Computed properties of Zr2VB6 (R-3m)

This crystal was built from ZrB2 (P6/mmm) by replacing 33.3% of the Zr by V in an ordered pattern.

How was it computed?
We optimised the atoms and lattice with plane-wave PBEsol in Quantum ESPRESSO, keeping the symmetry. For comparison we relaxed it with the machine-learned potential PET-OMAD-S.

Computing times, on virtual CPUs of a shared server
Method | k-points | One run
PBEsol (Quantum ESPRESSO) | 7×7×7 | 79 s on 1 CPU
r2SCAN (VASP) | 7×7×7 | not given
PET-OMAD-S | n/a | under 1 s on 1 CPU
One run is the wall time to compute the 9-atom cell from scratch, at fixed geometry with those k-points, plus any analysis of its bands, orbitals and charges, which differs between methods.

The thermal expansion is from quasi-harmonic theory to first order, for the perfect crystal. Against 85 measured crystals, PBEsol's mean coefficient was typically 8% off in insulators and 12% in metals, mostly too low, and one time in ten a quarter off or more. The phonons were computed in supercells, with k-meshes of their own and a smearing of 0.3 eV. The learned potential's expansion is only a rough guide: typically 10% off PBEsol's, and at times a third or more. A metal's electrons add a small part, which the learned potential leaves out. The heat capacity is that of harmonic phonons and any free electrons at the static lattice, with the work of expansion. Against 97 measured crystals, PBEsol's heat capacity was typically 1.5% off, and one time in ten 5% or more.

Where are the atoms?
{"space_group": "R-3m (No. 166, hexagonal axes)", "abc_angstrom": [5.36, 5.36, 10.154], "angles": [90, 90, 120], "sites": [["B", "18g", 0, 0.3362, 0.5], ["V", "3a", 0, 0, 0], ["Zr", "6c", 0, 0, 0.3344]]}

What is known of its stability?
At 0 K, PBEsol finds no imaginary vibration at the zone centre. Its PBEsol energy of mixing from ZrB2 and VB2 in the P6/mmm structure is +87 meV/atom.

What does the calculation predict?
Formation energy (eV/atom): PBEsol gives −0.902
Volume per atom (Å³): PBEsol gives 9.36, PET-OMAD-S gives 9.34
Mean linear thermal expansion coefficient at 300 K (10⁻⁶/K): PBEsol gives 5.28, PET-OMAD-S gives 5.79
Heat capacity at constant pressure at 300 K (J/(K·mol of atoms)): PBEsol gives 16.1, PET-OMAD-S gives 16.1

It has no band gap in PBEsol, and the states at the Fermi level are mainly V d and Zr d.